Relaxed structures: CaH2

One point defect at a time was put into CaH2: H vacancy (11-fold site); H vacancy (4-fold site); F interstitial. The perfect cell has 24 atoms. Its lattice was held, and the atoms relaxed.

A neutral H vacancy (11-fold site) in CaH2 (Pnma), 24-atom cell, spin-polarized, relaxed in PBEsol (VASP):
23
Lattice="-5.808 -3.532 0 5.808 -3.532 0 0 3.532 6.6822" pbc="T T T"
H 0.883 -4.443 0.494
H 0.883 -0.855 0.494
Ca -1.359 -4.445 0.73
Ca -1.359 -0.853 0.73
H 2.766 -2.649 1.212
H -0.144 -2.649 2.128
H -0.162 0.883 2.145
Ca 1.491 -4.392 2.633
Ca 1.491 -0.906 2.633
H -2.072 -0.895 2.835
H 3.736 -0.871 2.835
H -3.778 -2.649 3.818
H 2.074 -2.649 3.822
Ca -1.538 -2.649 4.062
Ca -1.515 0.883 4.092
H 0.136 -4.4 4.567
H 0.136 -0.898 4.567
H -2.753 -0.882 5.46
H 3.055 -0.884 5.46
Ca 1.37 -2.649 5.896
Ca 1.405 0.883 5.969
H -0.847 -2.649 6.18
H -0.846 0.883 6.217

A neutral H vacancy (4-fold site) in CaH2 (Pnma), 24-atom cell, spin-polarized, relaxed in PBEsol (VASP):
23
Lattice="-5.808 -3.532 0 5.808 -3.532 0 0 3.532 6.6822" pbc="T T T"
H 0.836 -4.415 0.473
H 0.871 -0.883 0.484
Ca -1.396 -4.415 0.747
Ca -1.373 -0.883 0.713
H 2.769 -2.696 1.232
H -3.039 -2.602 1.232
H -0.167 -2.637 2.134
H -0.167 0.871 2.134
Ca 1.485 -4.415 2.588
Ca 1.494 -0.883 2.618
H 3.74 -0.883 2.86
H 2.062 -2.664 3.818
H -3.746 -2.634 3.818
Ca -1.507 -2.661 4.087
Ca -1.507 0.895 4.087
H 0.142 -4.415 4.55
H 0.138 -0.883 4.548
H -2.74 -0.883 5.454
H 3.054 -0.883 5.465
Ca 1.395 -2.647 5.942
Ca 1.395 0.881 5.942
H -0.841 -2.642 6.2
H -0.841 0.876 6.2

A neutral F interstitial in CaH2 (Pnma), 24-atom cell, spin-polarized, relaxed in PBEsol (VASP):
25
Lattice="-5.808 -3.532 0 5.808 -3.532 0 0 3.532 6.6822" pbc="T T T"
H 0.908 -4.401 0.311
H 0.908 -0.896 0.311
Ca -1.328 -4.403 0.56
Ca -1.328 -0.895 0.56
F -2.994 -2.649 0.997
H 2.842 -2.649 1.051
H -0.036 -2.649 1.948
H -0.114 0.883 1.872
Ca 1.595 -4.405 2.418
Ca 1.595 -0.893 2.418
H -1.966 -4.384 2.7
H -1.966 -0.914 2.7
H 2.158 -2.649 3.639
H 1.055 0.883 3.626
H -3.65 -2.649 3.675
Ca -1.334 -2.649 3.948
Ca -1.393 0.883 3.859
H 0.274 -4.348 4.386
H 0.274 -0.95 4.386
H -2.682 -0.937 5.277
H 3.126 -0.829 5.277
Ca 1.486 -2.649 5.781
Ca 1.456 0.883 5.795
H -0.767 0.883 5.994
H -0.748 -2.649 6.058
